Relaxed structures from a DFT study of Ta on Al's site in Al2O3 (R-3c)

They can include metastable forms and reference structures, such as a clean host or a free molecule. Learned potentials proposed many of the starting structures, and made any amorphous part.

A periodic cell (Al75O114Ta, atomic moments summing to 1.6 μB), relaxed in r2SCAN:
190
Lattice="7.1392 9.6176 4.3319 11.8987 -1.3739 -4.3319 -4.7595 10.9915 -4.3319" pbc="T T T"
O 7.978 7.947 -7.636
O 5.284 9.741 -7.632
O 8.186 11.175 -7.647
Ta 7.143 9.606 -6.82
Al 4.706 11.015 -6.251
Al 9.555 11.027 -6.262
Al 7.142 6.818 -6.249
O 8.794 4.227 -5.408
O 6.211 5.474 -5.408
O 10.978 5.497 -5.418
O 4.024 6.751 -5.411
O 8.795 6.752 -5.409
O 1.652 8.353 -5.418
O 11.175 8.354 -5.412
O 3.829 9.616 -5.408
O 1.645 10.88 -5.408
O 11.185 10.885 -5.411
O 4.017 12.492 -5.407
O 8.792 12.486 -5.411
O 6.216 13.746 -5.413
O 10.98 13.746 -5.408
O 8.79 15.004 -5.418
O 6.4 8.268 -5.322
O 8.659 9.65 -5.336
O 6.351 10.92 -5.337
Al 7.142 4.115 -4.567
Al 11.903 4.137 -4.576
Al 0.013 8.232 -4.575
Al 4.737 8.229 -4.55
Al 9.537 8.232 -4.55
Al 2.374 12.367 -4.565
Al 7.14 12.386 -4.553
Al 11.901 12.369 -4.568
Al 9.505 16.482 -4.575
Al 11.89 1.419 -4.112
Al 4.759 5.489 -4.087
Al 9.516 5.493 -4.091
Al -2.325 9.607 -4.118
Al 2.378 9.622 -4.09
Al 11.902 9.62 -4.089
Al 4.756 13.742 -4.087
Al 9.522 13.738 -4.092
Al 11.865 17.826 -4.11
Al 7.133 9.612 -4.025
O 12.63 2.889 -3.257
O 10.441 4.125 -3.25
O 3.108 5.386 -3.251
O 12.628 5.395 -3.253
O 0.738 6.977 -3.253
O -1.432 8.228 -3.257
O 12.819 8.243 -3.251
O 5.492 15.224 -3.252
O 10.247 15.222 -3.25
O 8.055 16.482 -3.253
O 10.224 17.737 -3.254
O 8.008 0.032 -3.24
O 10.241 1.265 -3.244
O 7.865 2.864 -3.248
O 5.682 4.119 -3.246
O 7.866 5.387 -3.246
O 5.475 6.968 -3.225
O 10.248 6.977 -3.246
O 3.297 8.245 -3.245
O 8.068 8.242 -3.225
O 0.732 9.507 -3.249
O 5.481 9.501 -3.225
O 10.261 9.502 -3.23
O -1.643 11.11 -3.247
O 3.112 11.103 -3.246
O 7.865 11.107 -3.23
O 12.628 11.103 -3.246
O 0.93 12.367 -3.248
O 5.678 12.379 -3.229
O 10.439 12.362 -3.248
O 3.108 13.629 -3.246
O 7.871 13.629 -3.247
O 12.625 13.621 -3.248
O -1.592 13.663 -3.243
O 15.007 15.162 -3.241
O 12.826 16.479 -3.243
Al 4.757 2.753 -2.405
Al 9.517 2.756 -2.405
Al 14.284 2.757 -2.413
Al -2.374 6.864 -2.412
Al 2.381 6.871 -2.406
Al 7.135 6.866 -2.398
Al 11.898 6.87 -2.407
Al 0.006 10.993 -2.405
Al 4.757 10.996 -2.397
Al 9.522 10.99 -2.401
Al 14.275 10.986 -2.405
Al 2.387 15.114 -2.405
Al 7.141 15.111 -2.407
Al 11.895 15.106 -2.404
Al 9.51 19.234 -2.41
Al 4.761 0.004 -1.929
Al 2.387 4.137 -1.938
Al 7.139 4.124 -1.922
Al 11.899 4.126 -1.929
Al 0.004 8.244 -1.929
Al 4.76 8.243 -1.911
Al 9.519 8.244 -1.913
Al 14.267 8.242 -1.935
Al 2.382 12.365 -1.922
Al 7.138 12.364 -1.914
Al 11.897 12.363 -1.924
Al 16.656 12.364 -1.928
Al 0.005 16.485 -1.927
Al 4.769 16.475 -1.937
Al 9.516 16.483 -1.929
O 4.039 1.492 -1.087
O 1.467 2.775 -1.123
O 6.221 2.751 -1.08
O -0.73 4.02 -1.085
O 4.037 4.02 -1.089
O 8.79 4.015 -1.084
O 1.653 5.615 -1.087
O 6.413 5.609 -1.078
O 11.169 5.607 -1.088
O 15.925 5.601 -1.084
O 3.836 6.872 -1.077
O 8.598 6.87 -1.077
O 13.351 6.867 -1.087
O 1.651 8.135 -1.087
O 6.411 8.132 -1.073
O 11.169 8.13 -1.08
O 15.908 8.126 -1.113
O 4.03 9.728 -1.076
O 8.79 9.729 -1.075
O 13.541 9.729 -1.087
O 1.461 10.99 -1.083
O 6.216 10.99 -1.074
O 10.974 10.991 -1.08
O 15.729 10.994 -1.084
O 4.031 12.252 -1.078
O 8.789 12.253 -1.079
O 13.546 12.253 -1.08
O 1.652 13.848 -1.08
O 11.166 13.847 -1.084
O 6.413 13.85 -1.08
O 3.843 15.105 -1.088
O 8.598 15.111 -1.088
O 1.654 16.367 -1.084
O 6.417 16.371 -1.087
O 4.051 17.953 -1.119
O 6.229 19.232 -1.087
Al 2.398 1.41 -0.262
Al 16.623 9.619 -0.255
Al 2.406 17.826 -0.255
Al 4.761 5.5 -0.24
Al 9.521 5.497 -0.244
Al 2.38 9.617 -0.242
Al 7.14 9.617 -0.235
Al 11.895 9.616 -0.241
Al 4.763 13.737 -0.24
Al 9.517 13.739 -0.245
Al 4.783 2.762 0.241
Al 2.38 6.872 0.238
Al 7.143 6.868 0.246
Al 11.899 6.868 0.237
Al 4.758 10.989 0.247
Al 9.519 10.994 0.244
Al 14.258 11.003 0.241
Al 2.38 15.087 0.242
Al 7.141 15.113 0.237
O 5.502 4.244 1.082
O 3.307 5.503 1.084
O 8.065 5.491 1.08
O 5.493 6.765 1.09
O 10.254 6.755 1.073
O 3.105 8.353 1.076
O 7.867 8.357 1.087
O 12.622 8.355 1.082
O 5.685 9.618 1.09
O 10.437 9.617 1.086
O 3.104 10.88 1.081
O 7.868 10.877 1.087
O 12.614 10.885 1.082
O 5.492 12.472 1.088
O 10.251 12.481 1.077
O 3.305 13.724 1.083
O 8.061 13.745 1.071
O 5.492 14.996 1.083
Al 4.754 8.25 1.921
Al 9.519 8.234 1.916
Al 7.149 12.37 1.918
Al 7.142 9.618 2.411
O 6.225 8.246 3.274
O 8.793 9.507 3.262
O 6.412 11.101 3.267

A periodic cell (Al75O114Ta, charge -2, atomic moments summing to 1.5 μB), relaxed in r2SCAN:
190
Lattice="7.1392 9.6176 4.3319 11.8987 -1.3739 -4.3319 -4.7595 10.9915 -4.3319" pbc="T T T"
O 8.03 7.811 -7.552
O 5.124 9.748 -7.552
O 8.256 11.297 -7.551
Ta 7.137 9.619 -6.933
Al 7.145 6.824 -6.225
Al 4.712 11.009 -6.225
Al 9.553 11.024 -6.224
O 8.797 4.214 -5.397
O 6.207 5.468 -5.398
O 10.984 5.497 -5.409
O 4.016 6.749 -5.406
O 8.802 6.725 -5.378
O 1.645 8.347 -5.41
O 6.379 8.259 -5.35
O 11.183 8.35 -5.404
O 3.797 9.623 -5.378
O 1.626 10.883 -5.396
O 11.197 10.888 -5.398
O 6.338 10.955 -5.35
O 4.007 12.5 -5.398
O 8.81 12.509 -5.378
O 6.211 13.756 -5.406
O 10.987 13.759 -5.397
O 8.782 15.011 -5.409
O 8.692 9.642 -5.349
Al 7.143 4.119 -4.563
Al 11.904 4.14 -4.569
Al 0.01 8.23 -4.569
Al 2.371 12.364 -4.563
Al 11.897 12.374 -4.563
Al 9.497 16.484 -4.568
Al 4.741 8.233 -4.548
Al 9.535 8.237 -4.546
Al 7.134 12.387 -4.548
Al 11.879 1.432 -4.087
Al 4.754 5.492 -4.08
Al 9.515 5.495 -4.08
Al -2.324 9.605 -4.086
Al 2.375 9.62 -4.08
Al 7.136 9.619 -4.123
Al 11.902 9.62 -4.078
Al 4.754 13.745 -4.079
Al 9.518 13.741 -4.08
Al 11.854 17.818 -4.086
O 5.484 9.501 -3.25
O 7.95 0.072 -3.221
O 10.216 1.284 -3.231
O 7.854 2.876 -3.241
O 12.628 2.912 -3.242
O 5.676 4.12 -3.242
O 10.434 4.136 -3.233
O 3.105 5.386 -3.245
O 7.857 5.386 -3.247
O 12.624 5.405 -3.245
O 0.744 6.972 -3.245
O 5.47 6.962 -3.224
O 10.257 6.979 -3.246
O -1.416 8.216 -3.241
O 3.292 8.239 -3.245
O 8.065 8.248 -3.25
O 12.818 8.243 -3.246
O 0.739 9.505 -3.232
O 10.27 9.504 -3.223
O -1.621 11.119 -3.231
O 3.111 11.111 -3.248
O 7.86 11.108 -3.25
O 12.629 11.103 -3.242
O 0.939 12.368 -3.241
O 5.67 12.391 -3.223
O 10.443 12.36 -3.247
O 3.105 13.633 -3.242
O 7.863 13.637 -3.244
O 12.618 13.611 -3.241
O -1.538 13.689 -3.221
O 14.999 15.096 -3.222
O 5.488 15.226 -3.245
O 10.238 15.215 -3.232
O 8.041 16.478 -3.245
O 12.815 16.453 -3.23
O 10.198 17.727 -3.241
Al 4.748 2.756 -2.401
Al 9.508 2.762 -2.394
Al 14.288 2.757 -2.4
Al -2.381 6.857 -2.4
Al 2.388 6.871 -2.397
Al 7.134 6.887 -2.399
Al 11.892 6.879 -2.395
Al 0.012 10.994 -2.394
Al 4.772 10.988 -2.398
Al 9.505 10.983 -2.4
Al 14.274 10.981 -2.401
Al 2.388 15.119 -2.401
Al 7.132 15.105 -2.396
Al 11.89 15.1 -2.394
Al 9.503 19.243 -2.401
Al 4.738 -0.007 -1.921
Al 2.37 4.125 -1.934
Al 7.135 4.134 -1.922
Al 11.896 4.131 -1.924
Al 0.006 8.24 -1.923
Al 14.276 8.237 -1.933
Al 4.775 8.255 -1.907
Al 9.499 8.254 -1.906
Al 7.137 12.346 -1.905
Al 2.388 12.363 -1.922
Al 11.887 12.359 -1.922
Al 16.672 12.353 -1.921
Al 0.001 16.51 -1.921
Al 4.763 16.495 -1.935
Al 9.508 16.482 -1.923
O 4.058 1.507 -1.075
O 1.465 2.762 -1.104
O 6.225 2.758 -1.075
O -0.727 4.044 -1.069
O 4.036 4.027 -1.088
O 8.786 4.014 -1.08
O 1.657 5.617 -1.078
O 6.407 5.602 -1.081
O 11.167 5.607 -1.081
O 15.896 5.597 -1.07
O 8.606 6.838 -1.12
O 3.833 6.878 -1.074
O 13.345 6.872 -1.078
O 1.65 8.133 -1.079
O 6.411 8.125 -1.088
O 11.163 8.128 -1.077
O 15.909 8.135 -1.105
O 3.995 9.736 -1.121
O 8.792 9.739 -1.089
O 13.53 9.73 -1.089
O 1.457 10.993 -1.08
O 6.206 10.992 -1.088
O 10.98 10.994 -1.08
O 15.701 11.007 -1.075
O 4.022 12.259 -1.08
O 8.81 12.281 -1.12
O 13.534 12.26 -1.075
O 1.651 13.838 -1.075
O 6.413 13.85 -1.075
O 11.167 13.849 -1.079
O 3.845 15.101 -1.089
O 8.594 15.113 -1.079
O 1.652 16.342 -1.075
O 6.41 16.366 -1.077
O 4.034 17.958 -1.104
O 6.241 19.216 -1.069
Al 2.44 1.446 -0.207
Al 4.762 5.509 -0.235
Al 9.515 5.503 -0.24
Al 2.383 9.618 -0.241
Al 11.883 9.614 -0.234
Al 16.563 9.637 -0.207
Al 4.765 13.731 -0.234
Al 9.513 13.736 -0.24
Al 2.407 17.773 -0.206
Al 7.137 9.618 -0.051
Al 4.807 2.775 0.247
Al 7.141 6.878 0.231
Al 11.886 6.871 0.248
Al 4.759 10.987 0.232
Al 9.509 10.993 0.232
Al 14.227 11.022 0.247
Al 2.375 15.057 0.246
Al 2.382 6.878 0.251
Al 7.142 15.106 0.251
O 7.908 8.289 0.999
O 5.599 9.616 0.997
O 7.901 10.952 0.999
O 5.51 4.251 1.086
O 3.301 5.505 1.087
O 8.063 5.483 1.073
O 5.478 6.752 1.079
O 10.25 6.756 1.083
O 3.101 8.355 1.081
O 12.616 8.351 1.089
O 10.449 9.617 1.079
O 3.091 10.884 1.075
O 12.597 10.894 1.085
O 5.482 12.488 1.079
O 10.256 12.489 1.074
O 3.301 13.712 1.087
O 8.06 13.745 1.082
O 5.492 14.998 1.088
Al 4.812 8.296 1.894
Al 9.445 8.267 1.895
Al 7.152 12.294 1.895
O 6.171 8.124 3.24
O 8.914 9.531 3.24
O 6.324 11.2 3.24
Al 7.137 9.618 3.53

A periodic cell (Al75O114Ta, charge -1, atomic moments summing to 2.2 μB), relaxed in r2SCAN:
190
Lattice="7.1392 9.6176 4.3319 11.8987 -1.3739 -4.3319 -4.7595 10.9915 -4.3319" pbc="T T T"
O 7.981 7.887 -7.637
O 5.219 9.754 -7.637
O 8.217 11.211 -7.636
Ta 7.141 9.618 -6.78
Al 7.145 6.844 -6.257
Al 4.734 10.999 -6.257
Al 9.538 11.009 -6.257
O 8.795 4.222 -5.403
O 6.211 5.472 -5.411
O 10.982 5.493 -5.416
O 4.016 6.747 -5.405
O 8.802 6.745 -5.401
O 11.186 8.348 -5.405
O 1.646 8.352 -5.416
O 3.82 9.614 -5.401
O 1.638 10.881 -5.403
O 11.193 10.886 -5.411
O 4.014 12.495 -5.411
O 8.796 12.493 -5.401
O 10.984 13.749 -5.403
O 6.215 13.757 -5.405
O 8.789 15.007 -5.416
O 6.383 8.227 -5.295
O 8.722 9.658 -5.295
O 6.313 10.967 -5.295
Al 7.14 4.121 -4.569
Al 11.901 4.132 -4.571
Al 0.007 8.236 -4.571
Al 2.378 12.365 -4.569
Al 11.899 12.367 -4.569
Al 9.509 16.484 -4.571
Al 4.739 8.229 -4.546
Al 9.542 8.233 -4.547
Al 7.137 12.39 -4.547
Al 11.89 1.402 -4.097
Al 4.761 5.492 -4.087
Al 9.516 5.493 -4.092
Al -2.351 9.611 -4.097
Al 2.379 9.621 -4.092
Al 7.139 9.617 -4.09
Al 11.901 9.62 -4.088
Al 4.756 13.74 -4.087
Al 9.523 13.738 -4.092
Al 11.878 17.839 -4.097
O 12.628 2.894 -3.254
O 12.627 5.397 -3.251
O 0.74 6.975 -3.251
O -1.428 8.226 -3.254
O 8.05 16.481 -3.251
O 10.218 17.732 -3.254
O 7.982 0.048 -3.234
O 10.234 1.277 -3.248
O 7.861 2.871 -3.247
O 5.68 4.12 -3.245
O 10.437 4.128 -3.246
O 3.107 5.386 -3.248
O 7.864 5.389 -3.244
O 5.466 6.959 -3.206
O 10.25 6.975 -3.242
O 3.295 8.245 -3.242
O 8.07 8.246 -3.222
O 12.82 8.242 -3.248
O 0.736 9.506 -3.246
O 5.486 9.498 -3.222
O 10.278 9.498 -3.206
O -1.631 11.108 -3.248
O 3.115 11.103 -3.244
O 7.862 11.109 -3.222
O 12.63 11.102 -3.245
O 0.936 12.366 -3.246
O 5.674 12.396 -3.206
O 10.438 12.36 -3.244
O 3.108 13.63 -3.245
O 7.872 13.633 -3.242
O 12.621 13.616 -3.247
O -1.569 13.672 -3.234
O 15.005 15.132 -3.234
O 5.49 15.225 -3.248
O 10.244 15.219 -3.246
O 12.815 16.468 -3.248
Al 14.283 2.748 -2.411
Al 4.754 2.754 -2.402
Al 9.515 2.752 -2.402
Al -2.382 6.866 -2.411
Al 2.382 6.871 -2.403
Al 7.135 6.874 -2.401
Al 11.896 6.87 -2.403
Al 0.006 10.993 -2.402
Al 4.766 10.993 -2.401
Al 9.517 10.985 -2.401
Al 14.276 10.984 -2.403
Al 2.387 15.115 -2.402
Al 7.14 15.11 -2.403
Al 11.897 15.107 -2.402
Al 9.516 19.239 -2.411
Al 4.757 0.002 -1.923
Al 2.387 4.136 -1.936
Al 7.138 4.128 -1.924
Al 11.899 4.126 -1.928
Al 0.003 8.241 -1.928
Al 4.764 8.244 -1.912
Al 9.516 8.247 -1.912
Al 14.263 8.243 -1.936
Al 2.385 12.363 -1.924
Al 7.137 12.361 -1.912
Al 11.894 12.361 -1.924
Al 16.657 12.362 -1.923
Al 0.004 16.488 -1.923
Al 4.768 16.474 -1.936
Al 9.515 16.485 -1.928
O 4.038 1.495 -1.085
O 1.471 2.777 -1.128
O 6.22 2.752 -1.079
O -0.729 4.02 -1.082
O 4.04 4.023 -1.09
O 8.787 4.017 -1.082
O 1.653 5.615 -1.085
O 6.414 5.609 -1.074
O 11.169 5.607 -1.086
O 15.92 5.602 -1.082
O 3.835 6.873 -1.074
O 8.598 6.87 -1.074
O 13.348 6.868 -1.085
O 1.651 8.133 -1.086
O 6.412 8.133 -1.066
O 11.168 8.128 -1.074
O 15.897 8.129 -1.128
O 4.031 9.727 -1.074
O 8.789 9.73 -1.066
O 13.533 9.731 -1.09
O 1.465 10.99 -1.082
O 6.217 10.989 -1.066
O 10.973 10.994 -1.074
O 15.724 10.993 -1.085
O 4.03 12.25 -1.074
O 8.789 12.255 -1.074
O 13.544 12.254 -1.079
O 1.653 13.846 -1.079
O 11.165 13.845 -1.082
O 6.415 13.851 -1.074
O 3.844 15.098 -1.09
O 8.597 15.112 -1.086
O 1.655 16.364 -1.085
O 6.416 16.37 -1.085
O 4.049 17.946 -1.128
O 6.226 19.23 -1.082
Al 2.396 1.414 -0.247
Al 4.762 5.502 -0.237
Al 9.521 5.497 -0.242
Al 2.38 9.615 -0.242
Al 7.139 9.617 -0.217
Al 11.892 9.616 -0.237
Al 16.615 9.612 -0.247
Al 4.764 13.734 -0.237
Al 9.517 13.74 -0.242
Al 2.406 17.827 -0.247
Al 4.787 2.761 0.245
Al 2.379 6.87 0.24
Al 7.142 6.87 0.249
Al 11.898 6.869 0.24
Al 4.759 10.989 0.249
Al 9.517 10.993 0.249
Al 14.253 11.009 0.245
Al 2.378 15.082 0.244
Al 7.14 15.113 0.24
O 5.505 4.246 1.083
O 3.305 5.502 1.086
O 8.064 5.49 1.078
O 5.488 6.764 1.09
O 10.254 6.755 1.073
O 3.103 8.351 1.073
O 7.865 8.355 1.095
O 12.621 8.355 1.086
O 5.683 9.62 1.095
O 10.436 9.615 1.09
O 3.102 10.88 1.077
O 7.87 10.877 1.095
O 12.608 10.888 1.083
O 5.493 12.474 1.09
O 10.251 12.482 1.077
O 3.305 13.718 1.083
O 8.061 13.746 1.073
O 5.492 14.996 1.086
Al 9.516 8.233 1.928
Al 4.751 8.251 1.928
Al 7.15 12.369 1.928
Al 7.139 9.617 2.451
O 6.21 8.231 3.261
O 8.804 9.506 3.261
O 6.403 11.115 3.261

A periodic cell (Al75O114Ta, charge +1, atomic moments summing to 0.8 μB), relaxed in r2SCAN:
190
Lattice="7.1392 9.6176 4.3319 11.8987 -1.3739 -4.3319 -4.7595 10.9915 -4.3319" pbc="T T T"
O 7.966 7.996 -7.612
O 5.377 9.709 -7.62
O 8.137 11.108 -7.623
Ta 7.101 9.595 -6.796
Al 9.584 11.041 -6.26
Al 7.153 6.777 -6.25
Al 4.676 11.053 -6.221
O 8.793 4.233 -5.412
O 6.212 5.465 -5.409
O 10.978 5.5 -5.42
O 4.034 6.753 -5.415
O 8.797 6.755 -5.412
O 6.423 8.267 -5.353
O 1.663 8.354 -5.419
O 11.168 8.357 -5.417
O 3.849 9.617 -5.417
O 8.616 9.647 -5.389
O 1.658 10.881 -5.414
O 6.35 10.924 -5.353
O 11.187 10.884 -5.408
O 4.007 12.509 -5.399
O 8.79 12.478 -5.413
O 6.213 13.748 -5.415
O 10.977 13.738 -5.413
O 8.787 14.997 -5.418
Al 7.144 4.108 -4.563
Al 11.903 4.14 -4.579
Al 0.019 8.231 -4.579
Al 9.537 8.229 -4.55
Al 2.364 12.373 -4.557
Al 11.905 12.371 -4.563
Al 9.499 16.477 -4.578
Al 4.738 8.225 -4.543
Al 7.141 12.401 -4.55
Al 11.89 1.428 -4.121
Al 4.759 5.484 -4.085
Al 9.518 5.491 -4.091
Al -2.319 9.606 -4.13
Al 2.379 9.623 -4.088
Al 11.904 9.618 -4.087
Al 9.526 13.739 -4.089
Al 4.754 13.751 -4.081
Al 11.856 17.794 -4.145
Al 7.128 9.623 -3.998
O 12.628 2.88 -3.255
O 10.443 4.123 -3.253
O 12.627 5.39 -3.253
O 0.737 6.979 -3.254
O -1.436 8.233 -3.258
O 0.731 9.507 -3.252
O 10.252 15.225 -3.253
O 8.062 16.485 -3.253
O 10.242 17.74 -3.257
O 8.047 0.013 -3.243
O 10.246 1.246 -3.235
O 7.871 2.857 -3.247
O 5.685 4.117 -3.244
O 3.109 5.385 -3.249
O 7.867 5.384 -3.25
O 5.48 6.972 -3.237
O 10.247 6.979 -3.248
O 3.3 8.246 -3.247
O 8.064 8.245 -3.24
O 12.82 8.243 -3.249
O 5.48 9.503 -3.232
O 10.25 9.505 -3.248
O -1.652 11.11 -3.244
O 3.111 11.105 -3.248
O 7.869 11.108 -3.238
O 12.628 11.102 -3.245
O 0.922 12.368 -3.247
O 5.679 12.379 -3.236
O 10.442 12.364 -3.248
O -1.62 13.649 -3.247
O 3.105 13.63 -3.242
O 7.873 13.63 -3.247
O 12.629 13.624 -3.249
O 5.494 15.227 -3.249
O 15.011 15.179 -3.248
O 12.836 16.487 -3.243
Al 4.758 2.751 -2.406
Al 9.52 2.766 -2.403
Al 14.279 2.762 -2.412
Al -2.363 6.862 -2.415
Al 2.38 6.87 -2.407
Al 7.136 6.862 -2.399
Al 11.899 6.87 -2.407
Al 0.009 10.988 -2.406
Al 4.755 11.001 -2.395
Al 9.527 10.993 -2.398
Al 14.275 10.987 -2.407
Al 2.386 15.114 -2.406
Al 7.144 15.114 -2.406
Al 11.894 15.103 -2.403
Al 9.512 19.226 -2.412
Al 4.768 0.001 -1.931
Al 2.384 4.13 -1.934
Al 7.139 4.123 -1.92
Al 11.897 4.129 -1.929
Al 0.006 8.244 -1.929
Al 4.758 8.241 -1.908
Al 9.523 8.245 -1.913
Al 14.272 8.241 -1.933
Al 2.38 12.367 -1.918
Al 7.138 12.368 -1.911
Al 11.9 12.363 -1.921
Al 16.656 12.37 -1.933
Al 0.001 16.478 -1.934
Al 4.769 16.477 -1.935
Al 9.521 16.48 -1.928
O 4.041 1.486 -1.086
O 1.459 2.761 -1.103
O 6.216 2.751 -1.079
O -0.731 4.018 -1.084
O 4.032 4.014 -1.086
O 8.791 4.018 -1.083
O 1.652 5.611 -1.088
O 6.411 5.608 -1.081
O 11.17 5.609 -1.087
O 15.919 5.595 -1.093
O 3.836 6.87 -1.08
O 8.597 6.873 -1.082
O 13.356 6.868 -1.087
O 1.652 8.136 -1.086
O 6.412 8.134 -1.08
O 11.173 8.133 -1.083
O 15.925 8.125 -1.096
O 4.032 9.729 -1.078
O 8.789 9.729 -1.081
O 13.551 9.726 -1.081
O 1.459 10.99 -1.083
O 6.219 10.989 -1.079
O 10.978 10.99 -1.082
O 15.73 11.001 -1.086
O 13.549 12.25 -1.08
O 4.031 12.253 -1.078
O 8.789 12.252 -1.08
O 1.652 13.849 -1.079
O 11.168 13.847 -1.083
O 6.413 13.852 -1.08
O 3.842 15.108 -1.086
O 8.602 15.11 -1.087
O 1.65 16.366 -1.086
O 6.418 16.373 -1.089
O 4.048 17.96 -1.108
O 6.233 19.231 -1.089
Al 2.4 1.395 -0.266
Al 16.622 9.635 -0.273
Al 2.404 17.82 -0.265
Al 4.76 5.497 -0.244
Al 9.521 5.5 -0.245
Al 2.38 9.618 -0.243
Al 7.141 9.617 -0.236
Al 11.9 9.617 -0.243
Al 4.764 13.739 -0.242
Al 9.52 13.737 -0.243
Al 4.773 2.76 0.239
Al 2.379 6.871 0.237
Al 7.143 6.867 0.242
Al 11.901 6.868 0.236
Al 4.758 10.991 0.245
Al 9.521 10.992 0.243
Al 14.263 10.998 0.241
Al 2.383 15.088 0.239
Al 7.144 15.113 0.236
O 5.496 4.239 1.083
O 3.304 5.5 1.08
O 8.065 5.494 1.081
O 5.492 6.76 1.086
O 10.254 6.757 1.072
O 3.107 8.354 1.077
O 7.868 8.354 1.086
O 12.629 8.353 1.079
O 5.684 9.618 1.089
O 10.442 9.617 1.085
O 3.109 10.879 1.085
O 7.87 10.878 1.089
O 12.623 10.881 1.085
O 5.492 12.472 1.088
O 10.25 12.477 1.082
O 3.306 13.727 1.083
O 8.063 13.743 1.076
O 5.495 14.997 1.081
Al 4.757 8.244 1.905
Al 9.523 8.236 1.909
Al 7.146 12.369 1.913
Al 7.144 9.614 2.404
O 6.226 8.237 3.269
O 8.793 9.505 3.261
O 6.408 11.095 3.271

A periodic cell (Al31O48Ta, charge +2), relaxed in HSE06:
80
Lattice="-4.7595 -8.2436 0 -9.5189 0 0 -4.7595 -2.7479 -8.6638" pbc="T T T"
Al -9.551 -8.18 -8.476
Al -7.177 -4.186 -8.477
Al -11.822 -4.126 -8.477
Al -14.276 -8.245 -8.426
O -13.358 -9.619 -7.581
O -8.592 -9.552 -7.598
O -15.925 -8.351 -7.581
O -11.173 -8.379 -7.573
O -13.545 -6.762 -7.581
O -8.793 -6.753 -7.593
O -10.967 -5.495 -7.593
O -6.191 -5.491 -7.574
O -13.488 -4.27 -7.598
O -8.789 -4.241 -7.593
O -6.469 -2.667 -7.6
O -11.184 -2.619 -7.574
Ta -4.756 -2.75 -6.778
Al -11.879 -6.857 -6.744
Al -7.158 -6.863 -6.744
Al -9.513 -2.771 -6.744
Al -9.517 -5.497 -6.257
Al -16.549 -9.562 -6.231
Al -11.999 -9.555 -6.23
Al -14.28 -5.619 -6.23
O -14.965 -9.732 -5.401
O -10.292 -9.728 -5.392
O -12.646 -8.1 -5.402
O -7.875 -8.145 -5.424
O -15.218 -6.906 -5.402
O -10.444 -6.871 -5.422
O -12.629 -5.597 -5.423
O -7.863 -5.614 -5.422
O -5.467 -4.055 -5.394
O -10.244 -4.008 -5.423
O -8.045 -2.753 -5.423
O -12.792 -2.711 -5.393
Al -9.513 -8.211 -4.555
Al -11.869 -4.143 -4.554
Al -7.168 -4.138 -4.554
Al -14.276 -8.245 -4.536
Al -11.898 -6.869 -4.084
Al -7.137 -6.874 -4.084
Al -9.514 -2.748 -4.084
Al -4.757 -2.748 -3.963
O -10.972 -8.243 -3.251
O -8.785 -6.982 -3.252
O -11.17 -5.387 -3.252
O -6.411 -5.384 -3.251
O -8.596 -4.12 -3.252
O -11.166 -2.863 -3.25
O -6.212 -8.247 -3.242
O -13.55 -6.983 -3.241
O -3.829 -4.128 -3.25
O -6.415 -2.863 -3.249
O -8.787 -1.26 -3.242
O -4.026 -1.255 -3.249
Al -9.517 -5.497 -2.419
Al -4.761 -5.507 -2.422
Al -7.144 -1.368 -2.422
Al -2.367 -1.373 -2.422
Al -14.276 -8.245 -1.923
Al -9.51 -8.24 -1.927
Al -11.896 -4.132 -1.927
Al -7.145 -4.119 -1.927
O -7.861 -8.366 -1.087
O -12.625 -8.348 -1.062
O -10.228 -6.76 -1.089
O -5.495 -6.766 -1.062
O -12.828 -5.498 -1.087
O -8.069 -5.483 -1.088
O -10.253 -4.252 -1.088
O -5.491 -4.228 -1.096
O -7.862 -2.631 -1.087
O -3.111 -2.647 -1.097
O -10.43 -1.379 -1.062
O -5.67 -1.375 -1.097
Al -11.858 -6.849 -0.285
Al -7.175 -6.849 -0.285
Al -9.517 -2.794 -0.285
Al -4.757 -2.75 -0.246
